Relaxed structures: Nb5MoN6

A uniaxial stress strained Nb5MoN6 along [010]. Positive strain is tensile. Indices refer to the conventional cell of the ordered crystal (Amm2). On the hexagonal axes of the simpler crystal in which Nb and Mo aren't told apart, [010] is of the type <11-20>. The atoms and the rest of the lattice relaxed, so that the only stress is the imposed one.

Nb5MoN6 (Amm2), -2% uniaxial strain along [010], relaxed in PBE (Quantum ESPRESSO):
{"group": "Amm2", "cell": {"a": 5.587, "b": 2.909, "c": 15.505}, "sites": [["Mo", "2a", 0, 0, 0.7778], ["N", "4c", 0.2455, 0, 0.3318], ["N", "4c", 0.2479, 0, 0.6683], ["N", "4c", 0.248, 0, 0], ["Nb", "2a", 0, 0, 0.1119], ["Nb", "2a", 0, 0, 0.4429], ["Nb", "2b", 0.5, 0, 0.2222], ["Nb", "2b", 0.5, 0, 0.5556], ["Nb", "2b", 0.5, 0, 0.8895]]}

Nb5MoN6 (Amm2), -1% uniaxial strain along [010], relaxed in PBE (Quantum ESPRESSO):
{"group": "Amm2", "cell": {"a": 5.575, "b": 2.939, "c": 15.461}, "sites": [["Mo", "2a", 0, 0, 0.2222], ["N", "4c", 0.2457, 0, 0.6681], ["N", "4c", 0.2478, 0, 0.3317], ["N", "4c", 0.248, 0, 0], ["Nb", "2a", 0, 0, 0.5571], ["Nb", "2a", 0, 0, 0.888], ["Nb", "2b", 0.5, 0, 0.1106], ["Nb", "2b", 0.5, 0, 0.4445], ["Nb", "2b", 0.5, 0, 0.7779]]}

Nb5MoN6 (Amm2), +1% uniaxial strain along [010], relaxed in PBE (Quantum ESPRESSO):
{"group": "Amm2", "cell": {"a": 5.551, "b": 2.998, "c": 15.376}, "sites": [["Mo", "2a", 0, 0, 0.7778], ["N", "4c", 0.2463, 0, 0.332], ["N", "4c", 0.2478, 0, 0.6683], ["N", "4c", 0.248, 0, 0], ["Nb", "2a", 0, 0, 0.1122], ["Nb", "2a", 0, 0, 0.443], ["Nb", "2b", 0.5, 0, 0.2219], ["Nb", "2b", 0.5, 0, 0.5552], ["Nb", "2b", 0.5, 0, 0.8892]]}

Nb5MoN6 (Amm2), +2% uniaxial strain along [010], relaxed in PBE (Quantum ESPRESSO):
{"group": "Amm2", "cell": {"a": 5.54, "b": 3.028, "c": 15.334}, "sites": [["Mo", "2a", 0, 0, 0.2221], ["N", "4c", 0.2465, 0, 0.668], ["N", "4c", 0.2478, 0, 0.3317], ["N", "4c", 0.248, 0, 0], ["Nb", "2a", 0, 0, 0.5569], ["Nb", "2a", 0, 0, 0.8877], ["Nb", "2b", 0.5, 0, 0.111], ["Nb", "2b", 0.5, 0, 0.4449], ["Nb", "2b", 0.5, 0, 0.7782]]}

Nb5MoN6 (Amm2), +2% uniaxial strain along [010], other dimensions held, relaxed in PBE (Quantum ESPRESSO):
{"group": "Amm2", "cell": {"a": 5.563, "b": 3.028, "c": 15.418}, "sites": [["Mo", "2a", 0, 0, 0.2222], ["N", "4c", 0.2464, 0, 0.668], ["N", "4c", 0.2478, 0, 0.3316], ["N", "4c", 0.248, 0, 0], ["Nb", "2a", 0, 0, 0.557], ["Nb", "2a", 0, 0, 0.8878], ["Nb", "2b", 0.5, 0, 0.1109], ["Nb", "2b", 0.5, 0, 0.4448], ["Nb", "2b", 0.5, 0, 0.7781]]}
